Computed properties of CaCoNiSi2 (I-4m2)

CaCoNiSi2 was built from CaCoNiGe2 (I-4m2) by replacing Ge by Si.

We optimised the atoms and lattice with plane-wave PBEsol in VASP, keeping the symmetry. We then ran the hybrid HSE06 (our DFT code) on the result. For comparison we relaxed it with the machine-learned potential PET-OMat-S and r2SCAN (our DFT code).

Computing times, on virtual CPUs of a shared AMD EPYC server
Method | k-points | One run
PBEsol (VASP) | 10×10×10 | not given
r2SCAN (our DFT code) | 10×10×10 | 43 s on 1 CPU
HSE06 (our DFT code) | 8×8×8 | 81 s on 4 CPUs
RPA@PBEsol (VASP) | n/a | not given
PET-OMat-S | n/a | under 1 s on 1 CPU
PBEsol+DMFT (w2dynamics) | 12×12×12 | not given
One run is the wall time to compute the 5-atom cell from scratch, at fixed geometry with those k-points, plus any analysis of its bands, orbitals and charges, which differs between methods. The RPA's time for a cell covers about twenty starts of its program, on the primitive cell and several k-meshes, which count as one run. DMFT's k-points and times are for primitive cells, which can have fewer atoms, and one run covers its bands and all the iterations of its loop.

The properties listed below are for a state with no moment on Co or Ni. HSE06 tends to make a metal's bands too wide and its moments too large, so a GGA is often nearer to measurement. The density of states is a broadened average over interpolated bands, and can be 20% or more from the value at the Fermi level itself. A review of the runs doubts the formation energy and density of states from HSE06 (our DFT code) and r2SCAN (our DFT code), as a missing or small moment may come from starting with too little spin, or none.

Tetragonal, I-4m2 (No. 119), with a = 3.878 Å, c = 9.765 Å
Ca 2a (0, 0, 0)
Co 2c (0, 1/2, 1/4)
Ni 2d (1/2, 0, 1/4)
Si 4e (0, 0, 0.371)

At 0 K, PBEsol in our DFT code finds no imaginary vibration at the zone centre. The RPA's numerical error is about 5 meV per atom in a crystal with a clear gap and 15 in one without (40 in a magnetic metal), or at times three times that, so it doesn't resolve smaller differences. Its formation energies count from magnetic elements whose own energies can be 0.1 to 0.2 eV per atom off. In RPA@PBEsol (VASP), at the PBEsol geometry and so with some strain energy, this crystal's formation energy from the elements is −0.512 eV/atom.

Property | PBEsol | HSE06 | PET-OMat-S | r2SCAN
Formation energy (eV/atom) | −0.667 | n/a | −0.615 | −0.585
Volume per atom (Å³) | 14.69 | n/a | 15.14 | 14.89
Bulk modulus (GPa) | n/a | n/a | 104 | 116
Density of states at E_F (states/eV per atom) | 0.73 | 0.48 | n/a | 0.69
Shear modulus (GPa) | n/a | n/a | 59 | 69
Debye temperature from elasticity (K) | n/a | n/a | 474 | 510
Highest phonon at Γ (cm⁻¹) | n/a | n/a | 360 | 376

It has no band gap in PBEsol, and the states at the Fermi level are mainly Co d and Ni d. It has none in HSE06 either. Dynamical mean-field theory (PBEsol+DMFT in w2dynamics; U = 7.3 eV and J = 0.88 eV on Co d; U = 8.5 eV and J = 0.93 eV on Ni d) describes the paramagnet at 600 K. Such results depend on U and J. The paramagnet is a Fermi liquid. It has a mass enhancement of 1.3 and no large unscreened d moment.